Relaxed structures: SnSi7C3Ge5

In SnSi7C3Ge5, every Sn atom was replaced by Zr, Nb, Ta or Pb. Each began in the structure of SnSi7C3Ge5, and the atoms and the lattice relaxed within its symmetry.

ZrSi7C3Ge5 (R3m), relaxed in PBEsol:
{"group": "R3m", "cell": {"a": 3.634, "c": 73.589}, "sites": [["C", "3a", 0, 0, 0.6513], ["C", "3a", 0, 0, 0.7823], ["C", "3a", 0, 0, 0.9059], ["Ge", "3a", 0, 0, 0.0301], ["Ge", "3a", 0, 0, 0.1551], ["Ge", "3a", 0, 0, 0.2788], ["Ge", "3a", 0, 0, 0.4096], ["Ge", "3a", 0, 0, 0.5335], ["Si", "3a", 0, 0, 0.1228], ["Si", "3a", 0, 0, 0.2465], ["Si", "3a", 0, 0, 0.3774], ["Si", "3a", 0, 0, 0.5014], ["Si", "3a", 0, 0, 0.626], ["Si", "3a", 0, 0, 0.7564], ["Si", "3a", 0, 0, 0.8801], ["Zr", "3a", 0, 0, 0.9928]]}

NbSi7C3Ge5 (R3m), relaxed in PBEsol:
{"group": "R3m", "cell": {"a": 3.584, "c": 73.54}, "sites": [["C", "3a", 0, 0, 0.0937], ["C", "3a", 0, 0, 0.218], ["C", "3a", 0, 0, 0.3474], ["Ge", "3a", 0, 0, 0.4665], ["Ge", "3a", 0, 0, 0.5912], ["Ge", "3a", 0, 0, 0.7207], ["Ge", "3a", 0, 0, 0.8453], ["Ge", "3a", 0, 0, 0.9716], ["Nb", "3a", 0, 0, 0.0066], ["Si", "3a", 0, 0, 0.1195], ["Si", "3a", 0, 0, 0.244], ["Si", "3a", 0, 0, 0.3729], ["Si", "3a", 0, 0, 0.4985], ["Si", "3a", 0, 0, 0.6234], ["Si", "3a", 0, 0, 0.7531], ["Si", "3a", 0, 0, 0.8777]]}

TaSi7C3Ge5 (R3m), relaxed in PBEsol:
{"group": "R3m", "cell": {"a": 3.582, "c": 73.444}, "sites": [["C", "3a", 0, 0, 0.0936], ["C", "3a", 0, 0, 0.2181], ["C", "3a", 0, 0, 0.3472], ["Ge", "3a", 0, 0, 0.4665], ["Ge", "3a", 0, 0, 0.5913], ["Ge", "3a", 0, 0, 0.7207], ["Ge", "3a", 0, 0, 0.8453], ["Ge", "3a", 0, 0, 0.9716], ["Si", "3a", 0, 0, 0.1194], ["Si", "3a", 0, 0, 0.2441], ["Si", "3a", 0, 0, 0.3729], ["Si", "3a", 0, 0, 0.4985], ["Si", "3a", 0, 0, 0.6235], ["Si", "3a", 0, 0, 0.753], ["Si", "3a", 0, 0, 0.8777], ["Ta", "3a", 0, 0, 0.0066]]}

PbSi7C3Ge5 (R3m), relaxed in PBEsol:
{"group": "R3m", "cell": {"a": 3.684, "c": 73.174}, "sites": [["C", "3a", 0, 0, 0.0945], ["C", "3a", 0, 0, 0.2178], ["C", "3a", 0, 0, 0.3497], ["Ge", "3a", 0, 0, 0.4666], ["Ge", "3a", 0, 0, 0.5898], ["Ge", "3a", 0, 0, 0.7215], ["Ge", "3a", 0, 0, 0.8449], ["Ge", "3a", 0, 0, 0.968], ["Pb", "3a", 0, 0, 0.005], ["Si", "3a", 0, 0, 0.1204], ["Si", "3a", 0, 0, 0.2438], ["Si", "3a", 0, 0, 0.3752], ["Si", "3a", 0, 0, 0.499], ["Si", "3a", 0, 0, 0.6223], ["Si", "3a", 0, 0, 0.754], ["Si", "3a", 0, 0, 0.8774]]}
